Relaxed structures: InSe

In InSe, every In atom was replaced by Al or Ga. Each began in the structure of InSe, and the atoms and the lattice relaxed within its symmetry.

InSe (C2/m), relaxed in r2SCAN+D4 (VASP):
{"group": "C2/m", "cell": {"a": 11.706, "b": 4.104, "c": 4.831, "beta": 110.16}, "sites": [["In", "4i", 0.1125, 0, 0.9592], ["Se", "4i", 0.159, 0.5, 0.6559]]}

AlSe (C2/m), relaxed in r2SCAN+D3(BJ) (VASP):
{"group": "C2/m", "cell": {"a": 10.128, "b": 3.752, "c": 5.731, "beta": 105.76}, "sites": [["Al", "4i", 0.1156, 0, 0.9489], ["Se", "4i", 0.1704, 0.5, 0.7167]]}

GaSe (C2/m), relaxed in r2SCAN+D3(BJ) (VASP):
{"group": "C2/m", "cell": {"a": 10.095, "b": 3.776, "c": 5.484, "beta": 105.94}, "sites": [["Ga", "4i", 0.11, 0, 0.949], ["Se", "4i", 0.1681, 0.5, 0.7073]]}

GaSe (C2/m), relaxed in r2SCAN+D4 (VASP):
{"group": "C2/m", "cell": {"a": 10.048, "b": 3.773, "c": 5.592, "beta": 105.62}, "sites": [["Ga", "4i", 0.1104, 0, 0.9494], ["Se", "4i", 0.1687, 0.5, 0.7113]]}
